Relaxed structures: BaCaSi

Films of BaCaSi with (100) faces were cut to different thicknesses. Each has the bulk's composition, and bare surfaces. The in-plane lattice was held at the bulk's, and all atoms relaxed.

BaCaSi (Pnma), relaxed in r2SCAN:
{"group": "Pnma", "cell": {"a": 8.572, "b": 5.078, "c": 9.116}, "sites": [["Ba", "4c", 0.0274, 0.25, 0.8232], ["Ca", "4c", 0.1417, 0.25, 0.4245], ["Si", "4c", 0.2173, 0.75, 0.6071]]}

BaCaSi (Pnma), relaxed in PBEsol:
{"group": "Pnma", "cell": {"a": 8.448, "b": 5.001, "c": 8.997}, "sites": [["Ba", "4c", 0.0284, 0.25, 0.8246], ["Ca", "4c", 0.1419, 0.25, 0.425], ["Si", "4c", 0.2179, 0.75, 0.6093]]}

BaCaSi (Pnma), relaxed in r2SCAN+rVV10:
{"group": "Pnma", "cell": {"a": 8.532, "b": 5.058, "c": 9.064}, "sites": [["Ba", "4c", 0.0264, 0.25, 0.8231], ["Ca", "4c", 0.1422, 0.25, 0.4241], ["Si", "4c", 0.2174, 0.75, 0.607]]}

The (100) surface of BaCaSi (Pnma), 4.2 Å film, relaxed in r2SCAN:
6
Lattice="5.0776 0 0 0 9.1165 0 0 0 16.6818" pbc="T T F"
Ba 3.808 0.287 6.815
Ca 3.808 4.033 7.32
Si 1.269 2.38 7.753
Si 3.808 6.737 8.929
Ca 1.269 5.084 9.361
Ba 1.269 8.83 9.867

The (100) surface of BaCaSi (Pnma), 4.2 Å film, relaxed in PBEsol:
6
Lattice="5.0015 0 0 0 8.9962 0 0 0 16.6818" pbc="T T F"
Ba 3.751 0.294 6.842
Ca 3.751 4.008 7.295
Si 1.25 2.343 7.772
Si 3.751 6.653 8.909
Ca 1.25 4.988 9.387
Ba 1.25 8.702 9.84

The (100) surface of BaCaSi (Pnma), 4.2 Å film, relaxed in r2SCAN+rVV10:
6
Lattice="5.0583 0 0 0 9.0629 0 0 0 16.6818" pbc="T T F"
Ba 3.794 0.273 6.813
Ca 3.794 4.024 7.305
Si 1.265 2.365 7.747
Si 3.794 6.698 8.934
Ca 1.265 5.039 9.377
Ba 1.265 8.789 9.869

The (100) surface of BaCaSi (Pnma), 8.4 Å film, relaxed in r2SCAN:
12
Lattice="5.0776 0 0 0 9.1165 0 0 0 20.9043" pbc="T T F"
Si 1.269 3.753 6.763
Ca 3.808 5.124 6.775
Ba 3.808 1.728 7.643
Ba 1.269 7.288 8.758
Ca 1.269 3.874 9.636
Si 3.808 5.582 10.158
Si 1.269 1.024 10.747
Ca 3.808 8.432 11.268
Ba 3.808 2.73 12.147
Ba 1.269 6.286 13.261
Ca 1.269 0.566 14.129
Si 3.808 8.311 14.141

The (100) surface of BaCaSi (Pnma), 8.4 Å film, relaxed in PBEsol:
12
Lattice="5.0015 0 0 0 8.9962 0 0 0 20.9043" pbc="T T F"
Si 1.25 3.691 6.846
Ca 3.751 5.068 6.829
Ba 3.751 1.72 7.783
Ba 1.25 7.19 8.73
Ca 1.25 3.825 9.694
Si 3.751 5.494 10.149
Si 1.25 0.996 10.755
Ca 3.751 8.323 11.21
Ba 3.751 2.692 12.174
Ba 1.25 6.218 13.121
Ca 1.25 0.57 14.075
Si 3.751 8.189 14.058

The (100) surface of BaCaSi (Pnma), 8.4 Å film, relaxed in r2SCAN+rVV10:
12
Lattice="5.0583 0 0 0 9.0629 0 0 0 20.9043" pbc="T T F"
Si 1.265 3.735 6.787
Ca 3.794 5.106 6.759
Ba 3.794 1.723 7.696
Ba 1.265 7.239 8.736
Ca 1.265 3.848 9.656
Si 3.794 5.537 10.161
Si 1.265 1.006 10.743
Ca 3.794 8.38 11.249
Ba 3.794 2.708 12.168
Ba 1.265 6.255 13.208
Ca 1.265 0.574 14.146
Si 3.794 8.266 14.117

The (100) surface of BaCaSi (Pnma), 12.7 Å film, relaxed in r2SCAN:
18
Lattice="5.0776 0 0 0 9.1165 0 0 0 25.1268" pbc="T T F"
Si 1.269 3.431 6.725
Ca 3.808 4.831 6.787
Ba 3.808 1.417 7.633
Ba 1.269 7.151 8.721
Ca 1.269 3.653 9.571
Si 3.808 5.546 10.147
Si 1.269 0.829 10.687
Ca 3.808 8.462 11.324
Ba 3.808 2.897 12.298
Ba 1.269 6.219 12.829
Ca 1.269 0.654 13.802
Si 3.808 8.288 14.44
Si 1.269 3.571 14.98
Ca 3.808 5.463 15.556
Ba 3.808 1.965 16.406
Ba 1.269 7.7 17.493
Ca 1.269 4.285 18.34
Si 3.808 5.685 18.402

The (100) surface of BaCaSi (Pnma), 12.7 Å film, relaxed in PBEsol:
18
Lattice="5.0015 0 0 0 8.9962 0 0 0 25.1268" pbc="T T F"
Si 1.25 3.382 6.824
Ca 3.751 4.806 6.886
Ba 3.751 1.413 7.778
Ba 1.25 7.092 8.757
Ca 1.25 3.639 9.641
Si 3.751 5.483 10.175
Si 1.25 0.836 10.707
Ca 3.751 8.345 11.343
Ba 3.751 2.87 12.309
Ba 1.25 6.127 12.818
Ca 1.25 0.651 13.784
Si 3.751 8.16 14.42
Si 1.25 3.514 14.952
Ca 3.751 5.357 15.486
Ba 3.751 1.904 16.37
Ba 1.25 7.583 17.349
Ca 1.25 4.19 18.241
Si 3.751 5.615 18.303

The (100) surface of BaCaSi (Pnma), 12.7 Å film, relaxed in r2SCAN+rVV10:
18
Lattice="5.0583 0 0 0 9.0629 0 0 0 25.1268" pbc="T T F"
Si 1.265 3.416 6.755
Ca 3.794 4.822 6.784
Ba 3.794 1.409 7.684
Ba 1.265 7.115 8.716
Ca 1.265 3.64 9.595
Si 3.794 5.509 10.155
Si 1.265 0.824 10.693
Ca 3.794 8.404 11.328
Ba 3.794 2.879 12.307
Ba 1.265 6.184 12.819
Ca 1.265 0.659 13.799
Si 3.794 8.239 14.434
Si 1.265 3.554 14.972
Ca 3.794 5.423 15.532
Ba 3.794 1.948 16.411
Ba 1.265 7.654 17.442
Ca 1.265 4.241 18.343
Si 3.794 5.647 18.372

The (100) surface of BaCaSi (Pnma), 16.9 Å film, relaxed in r2SCAN:
24
Lattice="5.0776 0 0 0 9.1165 0 0 0 29.3494" pbc="T T F"
Si 1.269 3.523 6.692
Ca 3.808 4.928 6.752
Ba 3.808 1.526 7.619
Ba 1.269 7.271 8.682
Ca 1.269 3.771 9.535
Si 3.808 5.671 10.086
Si 1.269 0.951 10.676
Ca 3.808 8.579 11.297
Ba 3.808 3.075 12.289
Ba 1.269 6.338 12.799
Ca 1.269 0.805 13.745
Si 3.808 8.262 14.429
Si 1.269 3.704 14.92
Ca 3.808 5.364 15.604
Ba 3.808 1.78 16.55
Ba 1.269 7.633 17.06
Ca 1.269 4.021 18.052
Si 3.808 5.509 18.674
Si 1.269 1.112 19.264
Ca 3.808 8.329 19.814
Ba 3.808 2.712 20.668
Ba 1.269 6.085 21.73
Ca 1.269 0.369 22.598
Si 3.808 8.081 22.657

The (100) surface of BaCaSi (Pnma), 16.9 Å film, relaxed in PBEsol:
24
Lattice="5.0015 0 0 0 8.9962 0 0 0 29.3494" pbc="T T F"
Si 1.25 3.458 6.816
Ca 3.751 4.886 6.883
Ba 3.751 1.509 7.795
Ba 1.25 7.196 8.757
Ca 1.25 3.745 9.632
Si 3.751 5.596 10.147
Si 1.25 0.948 10.719
Ca 3.751 8.455 11.346
Ba 3.751 3.044 12.329
Ba 1.25 6.233 12.835
Ca 1.25 0.784 13.753
Si 3.751 8.124 14.431
Si 1.25 3.626 14.918
Ca 3.751 5.282 15.596
Ba 3.751 1.735 16.514
Ba 1.25 7.542 17.021
Ca 1.25 3.957 18.003
Si 3.751 5.446 18.631
Si 1.25 1.098 19.202
Ca 3.751 8.243 19.717
Ba 3.751 2.698 20.593
Ba 1.25 6.007 21.555
Ca 1.25 0.388 22.466
Si 3.751 7.956 22.534

The (100) surface of BaCaSi (Pnma), 16.9 Å film, relaxed in r2SCAN+rVV10:
24
Lattice="5.0583 0 0 0 9.0629 0 0 0 29.3494" pbc="T T F"
Si 1.265 3.504 6.729
Ca 3.794 4.913 6.756
Ba 3.794 1.518 7.684
Ba 1.265 7.232 8.686
Ca 1.265 3.756 9.567
Si 3.794 5.631 10.103
Si 1.265 0.945 10.69
Ca 3.794 8.518 11.311
Ba 3.794 3.053 12.307
Ba 1.265 6.296 12.799
Ca 1.265 0.802 13.752
Si 3.794 8.21 14.428
Si 1.265 3.679 14.922
Ca 3.794 5.333 15.597
Ba 3.794 1.765 16.55
Ba 1.265 7.584 17.043
Ca 1.265 3.987 18.039
Si 3.794 5.476 18.66
Si 1.265 1.1 19.246
Ca 3.794 8.288 19.783
Ba 3.794 2.7 20.663
Ba 1.265 6.05 21.666
Ca 1.265 0.381 22.594
Si 3.794 8.035 22.62
